Orthorhombic FeNbS4 from first principles

FeNbS4 was modelled from FeTaS4 (Cmmm; itself made from MnO2 by substitution) by replacing Ta by Nb.

We optimised the atoms and lattice with plane-wave PBE in VASP, keeping the symmetry. For comparison we relaxed it with the machine-learned potential MACE-MPA-0.

Computing times, on virtual CPUs of a shared server
Method | k-points | One run
PBE (VASP) | 6×6×6 | 3.8 min on 12 CPUs
MACE-MPA-0 | n/a | under 1 s on 1 CPU
One run is the wall time to compute the 12-atom cell from scratch, at fixed geometry with those k-points, plus any analysis of its bands, orbitals and charges, which differs between methods.

A machine-learned potential finds that this structure, once disturbed, distorts and gains at least 29 meV per atom. The density of states is a broadened average over interpolated bands, and can be 20% or more from the value at the Fermi level itself. The formation energy's elemental references include the S8 molecule. Bulk FeNbS4 was computed with one antiparallel order, which can lower its symmetry. At its relaxed geometry under PBE, the parallel order ends about 35 meV per magnetic atom higher, and no other order was tried.

The crystal is orthorhombic (Cmmm). Its 12-atom cell in POSCAR format:
FeNbS4
1.0
-4.0592 3.9414 -3.3922
-4.0592 -3.9414 3.3922
-4.0592 3.9414 3.3922
S Fe Nb
8 2 2
Direct
0.5 0.6842 0.8158
0.5369 0.7869 0.25
0.5 0.3158 0.1842
0.9631 0.2131 0.25
0 0.6842 0.3158
0.0369 0.7869 0.75
0 0.3158 0.6842
0.4631 0.2131 0.75
0.25 0.5 0.25
0.75 0.5 0.75
0 0 0
0.5 0 0.5

At 0 K, MACE-MPA-0 finds almost no stiffness against one strain.

Property | Method and value
Formation energy (eV/atom) | PBE gives −0.549, MACE-MPA-0 gives −0.544
Volume per atom (Å³) | PBE gives 18.09, MACE-MPA-0 gives 17.73
Density of states within 0.4 eV of E_F (states/eV per atom) | PBE gives 0.68

It has no band gap in PBE, and the states at the Fermi level are mainly Fe d and S p.